Relaxed structures from a DFT study of Zr on Ge's site in GeSi (F-43m)

They can include metastable forms and reference structures, such as a clean host or a free molecule. Learned potentials proposed many of the starting structures, and made any amorphous part.

A periodic cell (Ge26Si27Zr, charge +2), relaxed in r2SCAN:
54
Lattice="-8.3202 0 8.3202 0 8.3202 8.3202 -8.3202 8.3202 0" pbc="T T T"
Ge -5.562 2.884 2.759
Ge -8.329 5.579 2.842
Ge -2.906 0.204 2.903
Si -4.159 4.236 4.162
Si -6.921 6.99 4.183
Si -9.682 9.785 4.221
Ge -5.421 0.21 5.421
Ge -8.322 2.721 5.614
Ge -2.754 2.885 5.564
Ge -11.059 5.545 5.583
Ge -5.566 5.568 5.564
Ge -8.324 8.347 5.568
Si -6.936 4.16 6.935
Si -4.186 6.992 6.917
Si -6.936 9.746 6.935
Si -9.689 6.954 6.953
Si -12.416 9.79 6.96
Si -9.668 12.568 6.969
Ge -11.029 2.722 8.322
Ge -5.608 2.727 8.319
Ge -8.32 5.536 8.321
Ge -13.796 5.576 8.317
Ge -2.838 5.584 8.323
Ge -11.072 8.348 8.319
Ge -5.569 8.348 8.322
Ge -8.32 11.13 8.319
Zr -8.312 15.773 8.321
Si -15.387 9.559 9.566
Si -9.703 4.158 9.706
Si -12.454 6.988 9.722
Si -6.951 6.954 9.69
Si -9.705 9.748 9.705
Si -4.223 9.787 9.68
Si -12.531 12.428 9.717
Si -6.97 12.564 9.673
Si -10.1 15.136 10.098
Ge -8.32 2.72 11.028
Ge -5.582 5.545 11.059
Ge -11.074 5.566 11.078
Ge -8.318 8.349 11.072
Ge -13.886 8.365 11.072
Ge -11.102 11.102 11.102
Si -6.962 9.789 12.42
Si -15.244 12.423 12.426
Si -9.721 6.991 12.456
Si -12.479 9.709 12.481
Si -9.715 12.427 12.533
Si -12.484 15.186 12.485
Ge -8.311 5.582 13.798
Ge -11.071 8.366 13.89
Ge -13.859 11.1 13.858
Si -14.853 15.127 14.857
Si -12.426 12.424 15.244
Si -9.564 9.552 15.402

A periodic cell (Ge26Si27Zr, charge -2), relaxed in r2SCAN:
54
Lattice="-8.3202 0 8.3202 0 8.3202 8.3202 -8.3202 8.3202 0" pbc="T T T"
Ge -5.52 2.792 2.809
Ge -11.055 8.303 2.79
Si -6.957 6.979 4.097
Si -4.153 4.238 4.181
Si -9.715 9.766 4.167
Ge -5.553 5.645 5.523
Ge -8.323 8.346 5.536
Ge -2.763 2.837 5.578
Ge -11.057 5.51 5.581
Ge -13.843 8.282 5.58
Ge -8.281 2.704 5.699
Si -6.896 4.236 6.909
Si -6.927 9.718 6.948
Si -12.487 9.753 6.938
Si -9.649 12.534 6.945
Si -9.692 6.957 6.951
Si -4.219 7 6.955
Zr -1.264 7.078 7.042
Ge -5.614 2.767 8.317
Ge -8.302 5.565 8.346
Ge -11.104 8.343 8.324
Ge -8.296 11.12 8.34
Ge -10.954 2.711 8.364
Ge -2.906 5.547 8.442
Ge -5.528 8.362 8.367
Si -15.627 9.69 9.374
Si -12.55 6.978 9.683
Si -6.914 6.968 9.736
Si -9.685 9.714 9.717
Si -4.112 9.746 9.748
Si -12.518 12.405 9.749
Si -6.909 12.507 9.736
Si -9.548 15.378 9.69
Si -9.746 4.245 9.751
Ge -14.074 8.423 10.888
Ge -8.342 2.782 11.037
Ge -11.127 5.65 11.107
Ge -8.283 8.348 11.136
Ge -11.08 11.062 11.137
Ge -8.363 13.838 11.123
Ge -13.829 13.879 11.101
Si -12.56 9.634 12.384
Si -15.176 12.388 12.403
Si -9.671 6.967 12.465
Si -6.897 9.734 12.543
Si -12.43 15.248 12.514
Si -9.664 12.403 12.566
Ge -16.5 13.798 13.71
Ge -11.092 8.579 13.938
Ge -13.816 11.051 13.867
Si -12.397 12.403 15.288
Si -15.291 15.302 15.344
Si -9.083 9.637 15.887
Ge -13.843 13.829 16.591

A periodic cell (Ge26Si27Zr, charge -2, atomic moments summing to 0.8 μB), relaxed in r2SCAN:
54
Lattice="-8.3202 0 8.3202 0 8.3202 8.3202 -8.3202 8.3202 0" pbc="T T T"
Ge -5.527 2.796 2.796
Ge -11.066 8.306 2.808
Si -6.966 6.965 4.096
Si -4.153 4.225 4.17
Si -9.708 9.761 4.164
Ge -5.534 5.645 5.525
Ge -8.322 8.341 5.537
Ge -2.764 2.827 5.558
Ge -11.057 5.505 5.583
Ge -13.824 8.309 5.577
Ge -8.272 2.714 5.71
Si -6.885 4.245 6.912
Si -9.691 6.95 6.95
Si -4.159 7.008 6.927
Si -6.915 9.706 6.948
Si -12.472 9.764 6.937
Si -9.687 12.462 6.976
Zr -1.252 7.09 7.07
Ge -5.596 2.779 8.315
Ge -8.295 5.571 8.348
Ge -11.102 8.339 8.322
Ge -8.292 11.092 8.345
Ge -10.938 2.716 8.366
Ge -5.502 8.352 8.356
Ge -11.183 13.806 8.43
Si -15.598 9.7 9.369
Si -12.549 6.968 9.675
Si -6.908 6.976 9.732
Si -9.691 9.709 9.723
Si -4.104 9.745 9.746
Si -6.918 12.502 9.722
Si -9.605 15.364 9.71
Si -9.734 4.244 9.756
Si -12.537 12.426 9.764
Ge -14.085 8.398 10.878
Ge -8.33 2.781 11.044
Ge -11.123 5.641 11.103
Ge -8.282 8.355 11.136
Ge -11.094 11.066 11.13
Ge -8.377 13.824 11.114
Ge -13.848 13.898 11.126
Si -12.594 9.648 12.365
Si -15.212 12.424 12.43
Si -9.725 7.016 12.466
Si -6.893 9.743 12.541
Si -12.432 15.247 12.528
Si -9.67 12.393 12.569
Ge -16.529 13.825 13.771
Ge -11.094 8.58 13.863
Ge -13.835 11.065 13.864
Si -12.397 12.395 15.289
Si -15.244 15.345 15.329
Si -9.084 9.619 15.887
Ge -13.848 13.825 16.583

A periodic cell (Ge26Si27Zr, charge -4), relaxed in r2SCAN:
54
Lattice="-8.3202 0 8.3202 0 8.3202 8.3202 -8.3202 8.3202 0" pbc="T T T"
Ge -5.744 8.163 2.545
Ge -0.164 2.671 2.772
Si -4.167 4.163 4.148
Si -6.98 6.879 4.133
Si -9.813 9.653 4.193
Ge -5.535 5.569 5.532
Ge -8.349 8.267 5.535
Ge -5.583 11.023 5.491
Ge -11.095 11.094 5.551
Si -12.447 9.656 6.84
Si -6.933 4.151 6.868
Si -9.727 6.855 6.903
Si -4.099 6.936 6.923
Si -6.955 9.676 6.923
Si -9.709 12.522 6.938
Ge -5.585 2.656 8.151
Ge -8.323 5.478 8.313
Ge -11.091 8.262 8.286
Ge -5.545 8.284 8.306
Ge -8.331 11.077 8.307
Ge -11.009 13.923 8.386
Zr -15.969 9.082 9.004
Si -12.528 12.414 9.63
Si -9.51 15.481 9.59
Si -9.757 4.137 9.706
Si -12.477 6.863 9.659
Si -6.944 6.9 9.697
Si -9.712 9.673 9.685
Si -4.169 9.703 9.704
Si -6.951 12.511 9.683
Si -14.461 10.665 10.511
Ge -8.417 13.867 11.045
Ge -11.091 5.555 11.102
Ge -8.328 8.285 11.098
Ge -11.149 11.024 11.051
Ge -5.569 11.097 11.07
Ge -13.904 13.779 11.067
Ge -11.117 16.558 11.062
Si -12.591 9.589 12.364
Si -9.751 12.434 12.423
Si -12.543 15.229 12.438
Si -9.708 6.929 12.54
Si -6.933 9.706 12.476
Si -15.334 12.425 12.458
Ge -8.37 11.07 13.846
Ge -11.147 13.806 13.814
Ge -11.054 8.413 13.895
Ge -13.91 16.565 13.872
Ge -16.576 13.931 13.974
Si -12.524 12.423 15.212
Si -9.516 9.647 15.421
Si -15.377 15.489 15.489
Ge -13.902 13.863 16.541
Ge -11.1 11.053 16.591

A periodic cell (Ge26Si27Zr, charge -4, atomic moments summing to 0.9 μB), relaxed in r2SCAN:
54
Lattice="-8.3202 0 8.3202 0 8.3202 8.3202 -8.3202 8.3202 0" pbc="T T T"
Ge -0.165 2.638 2.713
Ge -5.615 8.212 2.704
Si -4.179 4.162 4.14
Si -6.982 6.888 4.132
Si -9.813 9.67 4.175
Ge -2.774 2.788 5.544
Ge -5.559 5.557 5.531
Ge -8.362 8.283 5.523
Ge -5.581 11.043 5.511
Si -12.461 9.671 6.829
Si -6.952 4.149 6.871
Si -9.742 6.878 6.897
Si -4.123 6.918 6.933
Si -6.96 9.676 6.921
Si -9.708 12.534 6.931
Ge -5.608 2.639 8.154
Ge -8.346 5.496 8.296
Ge -11.112 8.285 8.279
Ge -5.552 8.288 8.309
Ge -8.34 11.081 8.3
Ge -11.012 13.923 8.391
Zr -15.941 9.017 9.015
Si -12.531 12.396 9.621
Si -9.529 15.512 9.579
Si -9.77 4.147 9.689
Si -12.502 6.889 9.659
Si -6.953 6.897 9.69
Si -9.716 9.677 9.684
Si -4.168 9.705 9.702
Si -6.96 12.508 9.68
Si -14.424 10.598 10.536
Ge -8.418 13.882 11.027
Ge -11.107 5.557 11.081
Ge -8.33 8.288 11.092
Ge -11.131 11.042 11.061
Ge -5.579 11.097 11.062
Ge -13.912 13.768 11.053
Ge -11.118 16.563 11.063
Si -12.514 9.627 12.449
Si -15.344 12.396 12.432
Si -9.724 12.446 12.437
Si -12.538 15.21 12.421
Si -9.708 6.919 12.522
Si -6.936 9.706 12.476
Ge -11.143 13.809 13.816
Ge -13.893 16.563 13.845
Ge -11.03 8.367 13.932
Ge -8.386 11.044 13.866
Ge -16.569 13.923 13.947
Si -12.522 12.446 15.236
Si -15.375 15.507 15.43
Si -9.51 9.584 15.452
Ge -13.93 13.883 16.545
Ge -11.096 11.044 16.575

A periodic cell (Ge26Si27Zr, charge -3, atomic moments summing to 0.5 μB), relaxed in r2SCAN:
54
Lattice="-8.3202 0 8.3202 0 8.3202 8.3202 -8.3202 8.3202 0" pbc="T T T"
Ge -5.612 8.208 2.692
Ge -0.17 2.659 2.761
Si -4.175 4.162 4.143
Si -6.981 6.885 4.128
Si -9.819 9.657 4.182
Ge -2.775 2.78 5.547
Ge -5.546 5.567 5.536
Ge -8.355 8.28 5.53
Ge -5.586 11.045 5.512
Si -12.457 9.657 6.826
Si -6.942 4.139 6.869
Si -9.733 6.869 6.904
Si -4.105 6.922 6.931
Si -6.958 9.677 6.928
Si -9.713 12.538 6.928
Ge -5.574 2.651 8.149
Ge -8.332 5.483 8.306
Ge -11.104 8.278 8.284
Ge -5.547 8.282 8.305
Ge -8.341 11.09 8.297
Ge -11.016 13.916 8.393
Zr -15.973 9.029 8.999
Si -12.528 12.407 9.626
Si -9.542 15.476 9.592
Si -9.764 4.134 9.696
Si -12.496 6.875 9.657
Si -6.947 6.898 9.693
Si -9.709 9.677 9.683
Si -4.171 9.702 9.699
Si -6.959 12.513 9.678
Si -14.459 10.601 10.505
Ge -8.414 13.879 11.032
Ge -11.095 5.559 11.093
Ge -8.333 8.282 11.095
Ge -11.129 11.045 11.053
Ge -5.58 11.096 11.063
Ge -13.906 13.775 11.062
Ge -11.121 16.56 11.057
Si -12.53 9.643 12.43
Si -15.339 12.412 12.446
Si -9.73 12.447 12.43
Si -12.539 15.219 12.427
Si -9.707 6.92 12.536
Si -6.941 9.702 12.475
Ge -11.143 13.811 13.816
Ge -13.906 16.561 13.849
Ge -11.045 8.383 13.912
Ge -8.382 11.057 13.854
Ge -16.568 13.923 13.954
Si -12.523 12.442 15.23
Si -9.548 9.622 15.407
Si -15.366 15.479 15.434
Ge -13.921 13.875 16.544
Ge -11.103 11.05 16.581

A periodic cell (Ge26Si27Zr, charge -3, atomic moments summing to 1.4 μB), relaxed in r2SCAN:
54
Lattice="-8.3202 0 8.3202 0 8.3202 8.3202 -8.3202 8.3202 0" pbc="T T T"
Ge -0.129 2.714 2.737
Ge -5.618 8.19 2.703
Ge -2.785 5.551 2.768
Si -4.182 4.154 4.136
Si -6.985 6.877 4.138
Si -9.787 9.669 4.156
Ge -2.78 2.779 5.537
Ge -5.553 5.55 5.531
Ge -8.353 8.289 5.522
Ge -5.579 11.039 5.51
Si -6.964 4.158 6.87
Si -9.745 6.893 6.894
Si -4.128 6.923 6.925
Si -12.479 9.671 6.855
Si -6.961 9.68 6.921
Si -9.713 12.522 6.927
Ge -5.589 2.71 8.188
Ge -8.348 5.516 8.293
Ge -11.114 8.289 8.288
Ge -5.553 8.29 8.303
Ge -8.341 11.083 8.299
Ge -11.025 13.916 8.368
Zr -15.974 8.953 8.992
Si -12.51 12.428 9.637
Si -9.566 15.451 9.594
Si -9.768 4.157 9.676
Si -12.497 6.878 9.659
Si -6.955 6.909 9.686
Si -9.716 9.681 9.682
Si -4.172 9.706 9.693
Si -6.959 12.502 9.679
Si -14.406 10.576 10.557
Ge -8.414 13.864 11.037
Ge -5.59 5.471 11.054
Ge -8.336 8.291 11.091
Ge -2.801 8.255 11.057
Ge -11.133 11.037 11.061
Ge -5.58 11.092 11.059
Si -12.514 9.622 12.45
Si -9.733 12.437 12.445
Si -12.53 15.214 12.43
Si -9.714 6.923 12.515
Si -6.945 9.707 12.47
Si -15.325 12.432 12.459
Ge -11.139 13.814 13.82
Ge -13.898 16.578 13.841
Ge -11.032 8.365 13.928
Ge -8.386 11.04 13.867
Ge -16.591 13.921 13.94
Si -12.513 12.439 15.229
Si -9.516 9.588 15.444
Si -15.357 15.456 15.399
Ge -13.919 13.868 16.548
Ge -11.093 11.04 16.575

A periodic cell (Ge26Si27Zr, charge -1, atomic moments summing to 0.4 μB), relaxed in r2SCAN:
54
Lattice="-8.3202 0 8.3202 0 8.3202 8.3202 -8.3202 8.3202 0" pbc="T T T"
Ge -5.534 2.79 2.791
Ge -11.073 8.306 2.807
Si -6.975 6.976 4.09
Si -4.166 4.229 4.162
Si -9.709 9.759 4.163
Ge -2.776 2.828 5.55
Ge -5.553 5.644 5.507
Ge -8.326 8.344 5.537
Ge -11.056 5.506 5.584
Ge -13.833 8.3 5.567
Ge -5.498 11.054 5.555
Ge -8.262 2.707 5.719
Si -6.889 4.255 6.911
Si -9.696 6.958 6.947
Si -4.191 6.989 6.926
Si -6.926 9.711 6.944
Si -12.481 9.755 6.934
Si -9.683 12.504 6.942
Zr -1.229 7.108 7.083
Ge -5.581 2.804 8.305
Ge -8.299 5.579 8.344
Ge -11.106 8.342 8.317
Ge -8.305 11.106 8.336
Ge -10.927 2.707 8.383
Ge -5.517 8.357 8.357
Ge -11.218 13.833 8.425
Si -15.569 9.77 9.401
Si -12.555 6.976 9.667
Si -6.911 6.972 9.733
Si -9.695 9.707 9.716
Si -4.108 9.739 9.745
Si -6.922 12.502 9.722
Si -9.628 15.325 9.726
Si -9.736 4.259 9.754
Si -12.517 12.411 9.772
Ge -14.088 8.401 10.875
Ge -8.341 2.811 11.061
Ge -11.141 5.644 11.095
Ge -8.287 8.352 11.134
Ge -11.082 11.055 11.139
Ge -8.372 13.814 11.127
Ge -13.838 13.89 11.113
Si -12.589 9.642 12.367
Si -15.177 12.406 12.43
Si -9.711 6.975 12.462
Si -6.899 9.737 12.539
Si -12.432 15.242 12.525
Si -9.67 12.385 12.583
Ge -16.527 13.812 13.735
Ge -11.085 8.581 13.895
Si -12.378 12.385 15.289
Si -15.239 15.303 15.316
Si -9.042 9.638 15.927
Ge -13.836 13.81 16.589

A periodic cell (Ge26Si27Zr), relaxed in r2SCAN:
54
Lattice="-8.3202 0 8.3202 0 8.3202 8.3202 -8.3202 8.3202 0" pbc="T T T"
Ge -5.542 2.765 2.777
Ge -11.072 8.307 2.815
Si -4.181 4.212 4.14
Si -6.997 6.973 4.079
Si -9.699 9.757 4.16
Ge -2.795 2.814 5.526
Ge -5.565 5.629 5.481
Ge -8.328 8.342 5.536
Ge -11.049 5.501 5.592
Ge -13.826 8.308 5.568
Ge -5.506 11.067 5.567
Ge -8.239 2.705 5.746
Si -6.885 4.272 6.915
Si -9.696 6.96 6.946
Si -4.188 6.964 6.888
Si -6.926 9.704 6.939
Si -12.48 9.756 6.941
Si -9.708 12.474 6.932
Zr -1.215 7.173 7.104
Si -8.975 1.333 7.669
Ge -5.55 2.844 8.303
Ge -8.296 5.593 8.346
Ge -11.105 8.342 8.315
Ge -5.508 8.348 8.341
Ge -8.316 11.09 8.327
Ge -5.516 13.783 8.268
Ge -10.895 2.703 8.405
Ge -11.196 13.822 8.402
Si -15.521 9.856 9.44
Si -12.564 6.975 9.646
Si -6.911 6.98 9.732
Si -9.702 9.703 9.718
Si -4.099 9.724 9.737
Si -6.929 12.477 9.713
Si -9.662 15.294 9.746
Si -9.726 4.273 9.758
Si -12.507 12.44 9.787
Ge -14.102 8.382 10.862
Ge -8.337 2.846 11.091
Ge -11.162 5.631 11.075
Ge -8.3 8.348 11.136
Ge -11.077 11.066 11.136
Ge -8.375 13.784 11.124
Ge -13.838 13.914 11.123
Si -12.62 9.677 12.344
Si -9.753 6.962 12.454
Si -6.903 9.726 12.543
Si -15.174 12.438 12.454
Si -12.421 15.241 12.54
Si -9.668 12.37 12.605
Ge -11.127 8.552 13.837
Ge -16.56 13.82 13.764
Si -12.355 12.369 15.293
Si -15.213 15.287 15.295

A periodic cell (Ge26Si27Zr, charge -1, atomic moments summing to 0.6 μB), relaxed in r2SCAN:
54
Lattice="-8.3202 0 8.3202 0 8.3202 8.3202 -8.3202 8.3202 0" pbc="T T T"
Ge -5.512 5.547 0.066
Ge -5.525 2.822 2.771
Ge -8.37 5.62 2.776
Ge -11.051 8.338 2.784
Si -6.944 7 4.144
Si -4.17 4.228 4.181
Si -9.704 9.773 4.158
Ge -5.557 0.182 5.621
Ge -8.348 2.82 5.582
Ge -2.778 2.823 5.56
Ge -11.101 5.584 5.574
Ge -5.562 5.625 5.557
Ge -8.333 8.369 5.553
Ge -5.55 11.126 5.581
Ge -0.157 5.612 5.658
Si -6.926 4.214 6.941
Si -4.152 6.996 6.944
Si -9.704 6.979 6.951
Si -6.943 9.743 6.956
Si -12.467 9.828 7.007
Si -9.802 12.517 7.022
Ge -10.985 2.72 8.328
Ge -8.321 5.581 8.346
Ge -11.09 8.373 8.336
Ge -5.54 8.369 8.348
Ge -8.339 11.133 8.339
Ge -5.574 2.839 8.391
Ge -2.82 5.612 8.405
Si -15.387 9.692 9.565
Si -9.644 15.388 9.603
Si -9.685 4.178 9.743
Si -12.489 7.017 9.741
Si -6.935 6.985 9.73
Si -4.118 9.742 9.728
Si -9.722 9.767 9.748
Si -6.971 12.529 9.746
Si -12.531 12.56 9.746
Ge -11.09 5.58 11.094
Ge -13.919 8.431 11.069
Ge -8.32 8.367 11.125
Ge -16.581 11.124 11.125
Ge -11.124 11.164 11.12
Ge -5.563 5.616 11.152
Si -9.75 7.013 12.503
Si -12.496 9.755 12.497
Si -6.952 9.807 12.483
Si -9.71 12.538 12.505
Si -12.504 15.336 12.548
Si -15.262 12.589 12.587
Ge -11.08 8.431 13.912
Si -14.456 14.483 14.391
Si -12.416 12.453 15.298
Si -9.485 9.59 15.383
Zr -15.99 15.972 16.201

A periodic cell (Ge26Si27Zr, charge -2), relaxed in r2SCAN:
54
Lattice="-8.3202 0 8.3202 0 8.3202 8.3202 -8.3202 8.3202 0" pbc="T T T"
Ge -5.533 5.541 0.086
Ge -5.545 2.818 2.77
Ge -8.383 5.629 2.763
Ge -11.032 8.312 2.754
Si -6.943 6.995 4.141
Si -9.706 9.762 4.14
Si -4.167 4.219 4.178
Ge -8.37 2.819 5.591
Ge -2.765 2.812 5.557
Ge -11.11 5.593 5.576
Ge -5.56 5.62 5.558
Ge -8.333 8.37 5.551
Ge -5.546 11.121 5.579
Ge -5.575 0.228 5.664
Ge -0.173 5.6 5.698
Si -6.926 4.208 6.947
Si -9.707 6.985 6.958
Si -4.15 6.991 6.95
Si -6.947 9.746 6.961
Si -12.46 9.851 7
Si -9.82 12.508 7.011
Ge -11.005 2.727 8.328
Ge -11.101 8.38 8.341
Ge -8.344 11.141 8.347
Ge -8.323 5.581 8.354
Ge -2.801 5.618 8.414
Ge -5.54 8.371 8.354
Ge -13.886 11.157 8.406
Si -15.39 9.646 9.517
Si -9.572 15.411 9.534
Si -9.691 4.173 9.75
Si -12.496 7.005 9.744
Si -6.934 6.986 9.742
Si -4.119 9.742 9.742
Si -9.722 9.765 9.759
Si -6.968 12.536 9.757
Si -12.525 12.573 9.751
Ge -11.087 5.589 11.097
Ge -13.919 8.432 11.064
Ge -8.316 8.369 11.146
Ge -16.572 11.1 11.103
Ge -11.123 11.169 11.133
Ge -5.56 5.617 11.17
Si -9.746 6.999 12.52
Si -12.498 9.741 12.5
Si -6.949 9.82 12.503
Si -9.705 12.556 12.512
Si -15.272 12.585 12.599
Si -12.523 15.359 12.575
Ge -11.075 8.432 13.921
Si -14.451 14.474 14.388
Si -12.439 12.471 15.303
Si -9.491 9.587 15.407
Zr -15.931 15.96 16.01

A periodic cell (Ge26Si27Zr, charge -2, atomic moments summing to 1.1 μB), relaxed in r2SCAN:
54
Lattice="-8.3202 0 8.3202 0 8.3202 8.3202 -8.3202 8.3202 0" pbc="T T T"
Ge -5.584 5.563 0.102
Ge -11.016 8.32 2.74
Ge -5.545 2.815 2.785
Ge -8.4 5.622 2.78
Si -6.949 6.992 4.141
Si -9.706 9.766 4.149
Si -4.173 4.225 4.186
Ge -5.56 0.175 5.604
Ge -8.374 2.814 5.606
Ge -2.769 2.823 5.564
Ge -11.113 5.586 5.584
Ge -5.56 5.63 5.566
Ge -0.13 5.6 5.643
Ge -8.333 8.367 5.554
Ge -5.545 11.119 5.583
Si -6.927 4.212 6.944
Si -9.709 6.981 6.957
Si -4.139 6.992 6.957
Si -6.944 9.74 6.964
Si -12.475 9.826 6.995
Si -9.785 12.523 7.016
Ge -11.026 2.743 8.321
Ge -11.107 8.369 8.341
Ge -5.575 2.833 8.397
Ge -8.325 5.58 8.353
Ge -5.535 8.368 8.357
Ge -8.34 11.13 8.354
Ge -11.095 13.953 8.418
Si -15.395 9.655 9.543
Si -9.538 15.428 9.55
Si -9.704 4.18 9.746
Si -12.511 7.01 9.744
Si -6.931 6.982 9.738
Si -4.123 9.749 9.743
Si -12.506 12.561 9.734
Si -9.731 9.761 9.755
Si -6.984 12.523 9.78
Ge -11.096 5.595 11.103
Ge -5.547 5.604 11.149
Ge -13.927 8.436 11.07
Ge -8.32 8.367 11.135
Ge -16.583 11.105 11.099
Ge -11.123 11.163 11.139
Si -9.746 7.012 12.52
Si -12.495 9.735 12.506
Si -6.962 9.811 12.506
Si -9.708 12.543 12.526
Si -12.486 15.345 12.53
Si -15.261 12.565 12.566
Ge -11.067 8.437 13.937
Si -14.411 14.459 14.384
Si -12.468 12.494 15.319
Si -9.506 9.606 15.421
Zr -15.956 16.008 16.019

A periodic cell (Ge26Si27Zr, charge -3, atomic moments summing to 0.5 μB), relaxed in r2SCAN:
54
Lattice="-8.3202 0 8.3202 0 8.3202 8.3202 -8.3202 8.3202 0" pbc="T T T"
Ge -5.585 5.556 0.086
Ge -11.017 8.321 2.736
Ge -5.561 2.821 2.783
Si -6.949 6.991 4.133
Si -4.169 4.221 4.177
Si -9.713 9.766 4.154
Ge -8.371 2.814 5.605
Ge -2.77 2.825 5.567
Ge -11.115 5.586 5.583
Ge -5.556 5.625 5.555
Ge -8.332 8.366 5.555
Ge -5.541 11.11 5.58
Ge -5.581 0.214 5.672
Ge -0.147 5.595 5.704
Si -6.922 4.217 6.945
Si -9.712 6.985 6.959
Si -4.143 6.986 6.958
Si -6.948 9.744 6.966
Si -12.462 9.848 6.996
Si -9.808 12.508 7.014
Ge -11.023 2.734 8.335
Ge -11.104 8.38 8.343
Ge -8.324 5.585 8.353
Ge -5.541 8.368 8.356
Ge -8.348 11.133 8.358
Ge -13.886 11.16 8.407
Ge -11.093 13.951 8.427
Si -15.421 9.632 9.494
Si -9.507 15.466 9.493
Si -9.705 4.187 9.75
Si -12.512 7.004 9.726
Si -6.934 6.985 9.744
Si -4.136 9.751 9.749
Si -12.514 12.578 9.749
Si -9.723 9.758 9.765
Si -6.977 12.531 9.765
Ge -13.933 8.433 11.048
Ge -11.098 5.605 11.101
Ge -16.589 11.097 11.097
Ge -11.124 11.164 11.14
Ge -8.403 13.953 11.074
Ge -5.558 5.611 11.169
Ge -8.314 8.365 11.152
Si -9.732 6.992 12.53
Si -12.496 9.724 12.502
Si -6.949 9.81 12.517
Si -9.705 12.553 12.522
Si -15.269 12.568 12.593
Si -12.507 15.357 12.564
Ge -11.058 8.427 13.939
Si -14.41 14.46 14.349
Si -12.464 12.484 15.313
Si -9.479 9.585 15.446
Zr -15.903 15.953 15.943

A periodic cell (Ge26Si27Zr, charge -3, atomic moments summing to 1.5 μB), relaxed in r2SCAN:
54
Lattice="-8.3202 0 8.3202 0 8.3202 8.3202 -8.3202 8.3202 0" pbc="T T T"
Ge -5.598 5.645 0.105
Ge -11.017 8.328 2.729
Ge -5.557 2.83 2.782
Ge -8.397 5.641 2.774
Si -4.174 4.22 4.191
Si -6.937 6.989 4.156
Si -9.708 9.761 4.162
Ge -5.572 0.166 5.597
Ge -8.383 2.798 5.6
Ge -2.775 2.818 5.573
Ge -11.116 5.584 5.589
Ge -5.561 5.614 5.575
Ge -0.126 5.642 5.65
Ge -8.328 8.359 5.566
Ge -5.547 11.134 5.596
Si -6.929 4.192 6.947
Si -9.708 6.975 6.966
Si -4.144 6.991 6.952
Si -6.947 9.748 6.968
Si -12.473 9.803 6.994
Si -9.776 12.53 7.001
Ge -11.031 2.742 8.32
Ge -8.325 5.566 8.355
Ge -11.097 8.368 8.356
Ge -5.542 8.364 8.354
Ge -13.895 11.122 8.4
Ge -8.335 11.148 8.355
Ge -11.094 13.951 8.41
Si -15.398 9.588 9.539
Si -9.52 15.452 9.517
Si -6.939 6.979 9.737
Si -4.139 9.759 9.741
Si -12.509 12.555 9.729
Si -9.707 4.175 9.754
Si -12.486 7.015 9.765
Si -9.722 9.774 9.751
Si -6.974 12.554 9.764
Ge -11.093 5.589 11.12
Ge -5.558 5.593 11.147
Ge -13.909 8.44 11.091
Ge -8.327 8.367 11.128
Ge -16.585 11.079 11.093
Ge -11.12 11.166 11.142
Si -9.749 7.017 12.516
Si -12.492 9.753 12.521
Si -6.966 9.807 12.495
Si -9.702 12.553 12.523
Si -12.488 15.337 12.521
Si -15.281 12.559 12.566
Ge -11.069 8.441 13.943
Si -14.388 14.435 14.354
Si -12.485 12.518 15.343
Si -9.502 9.573 15.436
Zr -15.941 16.011 15.965
